Computed properties of PdCuAl2 (P-3m1)

PdCuAl2 was built from AuCuAl2 (P-3m1; itself made from SnCu by substitution) by replacing Au by Pd.

How was it computed?
We optimised the atoms and lattice with plane-wave PBEsol in VASP, keeping the symmetry. For comparison we relaxed it with the machine-learned potential PET-OMAD-S.

Computing times, on virtual CPUs of a shared server
Method | k-points | One run
PBEsol (VASP) | 11×11×7 | not given
r2SCAN (GPAW) | 11×11×7 | 4.7 min on 2 CPUs
PET-OMAD-S | n/a | under 1 s on 1 CPU
One run is the wall time to compute the 4-atom cell from scratch, at fixed geometry with those k-points, plus any analysis of its bands, orbitals and charges, which differs between methods.

A machine-learned potential finds that this structure, once disturbed, distorts and gains at least 116 meV per atom. The density of states is a broadened average over interpolated bands, and can be 20% or more from the value at the Fermi level itself. The Fermi velocity is from interpolated bands, which at times puts it 10 to 20% too low.

What does the calculation predict?
Formation energy (eV/atom): PBEsol gives −0.315, PET-OMAD-S gives −0.311
Volume per atom (Å³): PBEsol gives 15.73, PET-OMAD-S gives 15.74
Density of states at E_F (states/eV per atom): PBEsol gives 0.45
Highest phonon at Γ (cm⁻¹): PBEsol gives 276, PET-OMAD-S gives 273
Mean Fermi velocity (10⁵ m/s): PBEsol gives 8.2

It has no band gap in PBEsol. The force field EAM disagrees on the volume per atom, giving 17.37 Å³.

What is known of its stability?
At 0 K, PBEsol finds no imaginary vibration at the zone centre, though PET-OMAD-S finds it unstable against strain.

Where are the atoms?
data_PdCuAl2
_symmetry_space_group_name_H-M 'P-3m1'
_symmetry_Int_Tables_number 164
_cell_length_a 3.738
_cell_length_b 3.738
_cell_length_c 5.202
_cell_angle_alpha 90
_cell_angle_beta 90
_cell_angle_gamma 120
loop_
_atom_site_label
_atom_site_fract_x
_atom_site_fract_y
_atom_site_fract_z
Al1 0.3333 0.6667 0.2558
Cu1 0 0 0.5
Pd1 0 0 0